Crystal record: KScPb2S6 (Amm2)

This crystal was derived from KScSn2O6 (Cm; itself made from BaTiO3 by substitution) by replacing Sn by Pb, then replacing O by S.

VASP relaxed the cell in r2SCAN, with PBE PAW potentials (S, K_sv, Sc_sv, Pb_d), a 520 eV cutoff, Gaussian smearing of 0.1 eV. A copy was also relaxed with PBEsol (VASP) and the machine-learned potential MACE-MPA-0.

Computing times, on virtual CPUs of a shared server
Method | k-points | One run
r2SCAN (VASP) | 6×6×3 | 2.7 min on 6 CPUs
PBEsol (VASP) | 6×6×3 | 3.7 min on 2 CPUs
r2SCAN+rVV10 (VASP) | 6×6×3 | 10 min on 4 CPUs
MACE-MPA-0 | n/a | under 1 s on 1 CPU
One run is the wall time to compute the 10-atom cell from scratch, at fixed geometry with those k-points, plus any analysis of its bands, orbitals and charges, which differs between methods.

An atom moved by 1.4 Å as the cell relaxed, so its bonds may not be those that it was built with. The cell's proportions changed by 96% as it relaxed. A machine-learned potential finds that this structure, once disturbed, distorts and gains at least 102 meV per atom. Spin-orbit coupling is left out of the properties listed below, though the crystal holds Pb. The formation energy's elemental references include the S8 molecule.

Property | r2SCAN | PBEsol | MACE-MPA-0
Band gap (eV) | 0.89 | 0.50 | n/a
Formation energy (eV/atom) | −0.812 | −0.675 | −0.694
Volume per atom (Å³) | 31.25 | 29.77 | 33.71
Harmonic-mean electron mass (m_e) | 0.446 | 0.457 | n/a

In r2SCAN the gap is direct; the valence edge is mainly S p and Pb s; the conduction edge is mainly S p and Pb p.

At 0 K, MACE-MPA-0 finds it unstable, with imaginary vibration at the zone centre (down to 42i cm⁻¹).

The crystal is orthorhombic (Amm2). Its primitive cell in extended XYZ format, in Å:
10
Lattice="5.2684 -2.6201 0.0108 5.2684 2.6201 0.0108 -0.0232 0 11.3205" pbc="T T T"
S 3.275 1.576 3.274
S 3.275 -1.576 3.274
S 5.883 0 5.64
S 3.265 1.576 7.995
S 3.265 -1.576 7.995
S 5.575 0 11.299
K 8.878 0 11.306
Sc 8.217 0 5.644
Pb 5.767 0 2.698
Pb 5.755 0 8.581